Relaxed structures: La4NP2Bi

In La4NP2Bi, a fraction x of the Bi atoms was replaced by Sb. Every composition used one cell of 16 atoms with 2 of these sites, and the atoms and the lattice relaxed.

La4NP2Bi (Cmcm), relaxed in PBEsol (VASP):
{"group": "Cmcm", "cell": {"a": 4.181, "b": 14.637, "c": 14.614}, "sites": [["Bi", "4c", 0, 0.1022, 0.75], ["La", "4a", 0, 0, 0], ["La", "4c", 0, 0.4208, 0.75], ["La", "8f", 0, 0.2563, 0.1229], ["N", "4c", 0, 0.1649, 0.25], ["P", "8f", 0, 0.3689, 0.5512]]}
